Relaxed structures: YbAu3

Films of YbAu3 with (001) faces were cut to different thicknesses. Each has the bulk's composition, and bare surfaces. The in-plane lattice was held at the bulk's, and all atoms relaxed.

YbAu3 (Pmmn), relaxed in PBEsol (our DFT code):
{"group": "Pmmn", "origin": 2, "cell": {"a": 4.938, "b": 5.89, "c": 5.197}, "sites": [["Au", "2b", 0.25, 0.75, 0.1761], ["Au", "4e", 0.25, 0.5028, 0.6634], ["Yb", "2a", 0.25, 0.25, 0.1563]]}

YbAu3 (Pmmn), relaxed in r2SCAN (VASP):
{"group": "Pmmn", "origin": 2, "cell": {"a": 5.053, "b": 5.696, "c": 5.27}, "sites": [["Au", "2b", 0.25, 0.75, 0.1724], ["Au", "4e", 0.25, 0.5018, 0.6694], ["Yb", "2a", 0.25, 0.25, 0.1614]]}

The (001) surface of YbAu3 (Pmmn), 5.2 Å film, relaxed in PBEsol (our DFT code):
8
Lattice="4.9375 0 0 0 5.8898 0 0 0 16.5722" pbc="T T F"
Au 0 1.471 6.586
Au 0 4.419 6.586
Au 2.469 0 6.97
Yb 2.469 2.945 7.5
Yb 0 0 9.072
Au 0 2.945 9.602
Au 2.469 1.474 9.986
Au 2.469 4.416 9.986

The (001) surface of YbAu3 (Pmmn), 5.2 Å film, relaxed in r2SCAN (VASP):
8
Lattice="5.0539 0 0 0 5.6964 0 0 0 16.5722" pbc="T T F"
Au 0 1.442 6.554
Au 0 4.255 6.554
Au 2.527 0 6.799
Yb 2.527 2.848 7.538
Yb 0 0 9.034
Au 0 2.848 9.773
Au 2.527 1.406 10.019
Au 2.527 4.29 10.019

The (001) surface of YbAu3 (Pmmn), 10.4 Å film, relaxed in PBEsol (our DFT code):
16
Lattice="4.9375 0 0 0 5.8898 0 0 0 21.769" pbc="T T F"
Yb 2.469 2.945 6.593
Au 2.469 0 6.946
Au 0 1.442 7.228
Au 0 4.447 7.228
Au 2.469 1.537 9.296
Au 2.469 4.352 9.296
Yb 0 0 9.883
Au 0 2.945 9.882
Au 2.469 0 11.887
Yb 2.469 2.945 11.886
Au 0 1.407 12.473
Au 0 4.482 12.473
Au 2.469 1.503 14.541
Au 2.469 4.387 14.541
Au 0 2.945 14.823
Yb 0 0 15.176

The (001) surface of YbAu3 (Pmmn), 15.6 Å film, relaxed in PBEsol (our DFT code):
24
Lattice="4.9375 0 0 0 5.8898 0 0 0 26.9657" pbc="T T F"
Yb 2.469 2.945 6.538
Au 2.469 0 6.844
Au 0 1.436 7.287
Au 0 4.454 7.287
Au 2.469 1.505 9.218
Au 2.469 4.385 9.218
Au 0 2.945 9.869
Yb 0 0 10.014
Au 2.469 0 11.815
Yb 2.469 2.945 11.75
Au 0 1.482 12.603
Au 0 4.408 12.603
Au 2.469 1.463 14.362
Au 2.469 4.427 14.362
Yb 0 0 15.216
Au 0 2.945 15.151
Yb 2.469 2.945 16.952
Au 2.469 0 17.097
Au 0 1.44 17.748
Au 0 4.45 17.748
Au 2.469 1.509 19.678
Au 2.469 4.381 19.678
Au 0 2.945 20.121
Yb 0 0 20.427

The (001) surface of YbAu3 (Pmmn), 15.6 Å film, relaxed in r2SCAN (VASP):
24
Lattice="5.0539 0 0 0 5.6964 0 0 0 26.9657" pbc="T T F"
Yb 2.527 2.848 6.482
Au 2.527 0 6.781
Au 0 1.419 7.104
Au 0 4.278 7.104
Au 2.527 1.452 9.232
Au 2.527 4.244 9.232
Au 0 2.848 9.835
Yb 0 0 9.86
Au 2.527 0 11.814
Yb 2.527 2.848 11.779
Au 0 1.424 12.528
Au 0 4.272 12.528
Au 2.527 1.424 14.438
Au 2.527 4.272 14.438
Yb 0 0 15.187
Au 0 2.848 15.152
Au 2.527 0 17.13
Yb 2.527 2.848 17.105
Au 0 1.396 17.734
Au 0 4.3 17.734
Au 2.527 1.429 19.861
Au 2.527 4.267 19.861
Au 0 2.848 20.185
Yb 0 0 20.484
